Crystal record: MnSn2TaO8 (Immm)

This crystal was modelled from MnSn2TaO8 (Cmmm) by rearranging the Mn and Sn atoms into a pattern of space group Immm.

Structure relaxed by r2SCAN in a DFT program. Also run on that structure: the hybrid HSE06. Relaxed separately: PBEsol.

Computing times, on virtual CPUs of a shared AMD EPYC server
Method | k-points | One run
r2SCAN | 6×6×6 | 2.5 min on 2 CPUs
PBEsol | 6×6×6 | 2 min on 2 CPUs
HSE06 | 6×6×6 | 93 s on 16 CPUs
HSE12 | 3×3×3 | 80 s on 4 CPUs
PBEsol+DMFT (w2dynamics) | 6×6×6 | not given
One run is the wall time to compute the 24-atom cell from scratch, at fixed geometry with those k-points, plus any analysis of its bands, orbitals and charges, which differs between methods. DMFT's k-points and times are for primitive cells, which can have fewer atoms, and one run covers its bands and all the iterations of its loop.

The formation energy's elemental references include antiferromagnetic fcc Mn. Bulk MnSn2TaO8 (Immm order) was computed with parallel spins. At its relaxed geometry under PBEsol, one antiparallel start ends within 15 meV per magnetic atom, so the true order is left open.

{"space_group": "Immm (No. 71)", "abc_angstrom": [6.603, 6.866, 12.374], "angles": [90, 90, 90], "sites": [["O", "4e", 0.3116, 0, 0], ["O", "4f", 0.1937, 0.5, 0], ["O", "8m", 0.3038, 0, 0.2412], ["O", "8l", 0, 0.187, 0.3689], ["O", "8l", 0, 0.1956, 0.1286], ["Sn", "2a", 0, 0, 0], ["Sn", "2c", 0, 0, 0.5], ["Mn", "4j", 0.5, 0, 0.119], ["Sn", "4j", 0, 0.5, 0.1304], ["Ta", "4i", 0, 0, 0.2528]]}

Band gap (eV): r2SCAN gives 0.35, HSE06 gives 2.21, PBEsol gives 0.00
Formation energy (eV/atom): r2SCAN gives −2.228, PBEsol gives −2.008
Spin moment per atom (μB): r2SCAN gives 0.33, HSE06 gives 0.33, PBEsol gives 0.33
Volume per atom (Å³): r2SCAN gives 11.69, PBEsol gives 11.62

In r2SCAN the valence edge is mainly Mn d and O p; the conduction edge is mainly Mn d and O p. The hybrid HSE12 in a DFT program disagrees on the band gap, giving 2.91 eV. Dynamical mean-field theory (PBEsol+DMFT in w2dynamics; U = 6.8 eV and J = 0.76 eV on Mn d; a static U of 8 eV on O p) describes the paramagnet at 600 K. Such results depend on U and J, and a gap is typically 0.6 eV off. The paramagnet is an insulator, whose states are 62% Mn d just below the gap and 37% just above. It has a gap of about 1.8 eV and unscreened d moments of up to 3.9 μB.

At 0 K, PBEsol finds no imaginary vibration at the zone centre. In r2SCAN another ordering, of space group Imm2, lies 13 meV/atom lower.